Relaxed structures: Y2InN3

Hydrostatic pressure was applied to Y2InN3. The atoms and the lattice relaxed at each pressure.

Y2InN3 (P-3m1), at 5 GPa, relaxed in PBEsol (VASP):
{"group": "P-3m1", "cell": {"a": 3.388, "c": 8.036}, "sites": [["In", "1b", 0, 0, 0.5], ["N", "1a", 0, 0, 0], ["N", "2d", "1/3", "2/3", 0.3375], ["Y", "2d", "1/3", "2/3", 0.8259]]}

Y2InN3 (P-3m1), at 10 GPa, relaxed in PBEsol (VASP):
{"group": "P-3m1", "cell": {"a": 3.361, "c": 7.964}, "sites": [["In", "1b", 0, 0, 0.5], ["N", "1a", 0, 0, 0], ["N", "2d", "1/3", "2/3", 0.3379], ["Y", "2d", "1/3", "2/3", 0.8258]]}

Y2InN3 (P-3m1), at 15 GPa, relaxed in PBEsol (VASP):
{"group": "P-3m1", "cell": {"a": 3.338, "c": 7.899}, "sites": [["In", "1b", 0, 0, 0.5], ["N", "1a", 0, 0, 0], ["N", "2d", "1/3", "2/3", 0.3382], ["Y", "2d", "1/3", "2/3", 0.8256]]}
